Computed properties of Ta3NbPt8 (Immm)

This crystal was built from TaPt2 (I4/mmm) by replacing 25% of the Ta by Nb in an ordered pattern.

Method
Our DFT code relaxed the cell in r2SCAN, with our DFT code's soft PAW datasets, plane waves to 500 eV, Gaussian smearing of 0.1 eV. That geometry also served for the hybrid HSE06 (our DFT code). A copy was also relaxed with PBEsol (our DFT code) and the machine-learned potential PET-OMat-S.

Computing times, on virtual CPUs of a shared AMD EPYC server
Method | k-points | One run
r2SCAN (our DFT code) | 7×7×7 | 2.8 min on 1 CPU
r2SCAN (VASP) | 7×7×7 | not given
PBEsol (our DFT code) | 7×7×7 | 2.2 min on 1 CPU
r2SCAN+SOC (our DFT code) | 7×7×7 | 73 s on 4 CPUs
HSE06 (our DFT code) | 7×7×7 | 2.4 min on 16 CPUs
PET-OMat-S | n/a | under 1 s on 1 CPU
One run is the wall time to compute the 12-atom cell from scratch, at fixed geometry with those k-points, plus any analysis of its bands, orbitals and charges, which differs between methods.

HSE06 tends to make a metal's bands too wide and its moments too large, so a GGA is often nearer to measurement. The density of states is a broadened average over interpolated bands, and can be 20% or more from the value at the Fermi level itself.

Structure
data_Ta3NbPt8
_symmetry_space_group_name_H-M 'Immm'
_symmetry_Int_Tables_number 71
_cell_length_a 4.797
_cell_length_b 8.434
_cell_length_c 9.595
_cell_angle_alpha 90
_cell_angle_beta 90
_cell_angle_gamma 90
loop_
_atom_site_label
_atom_site_fract_x
_atom_site_fract_y
_atom_site_fract_z
Nb1 0 0 0
Ta1 0 0.5 0.25
Ta2 0 0 0.5
Pt1 0 0.162 0.2511
Pt2 0.5 0.1619 0
Pt3 0 0.3381 0

Properties
Property | r2SCAN | HSE06 | PBEsol | PET-OMat-S
Formation energy (eV/atom) | −0.796 | n/a | −0.733 | −0.735
Volume per atom (Å³) | 16.18 | n/a | 15.93 | 16.47
Bulk modulus (GPa) | n/a | n/a | 274 | 236
Density of states within 0.4 eV of E_F (states/eV per atom) | 0.38 | 0.30 | 0.42 | n/a

It has no band gap in r2SCAN. It has none in HSE06 either.

Stability
At 0 K, PBEsol finds it unstable, with imaginary vibration at the zone centre (down to 44i cm⁻¹).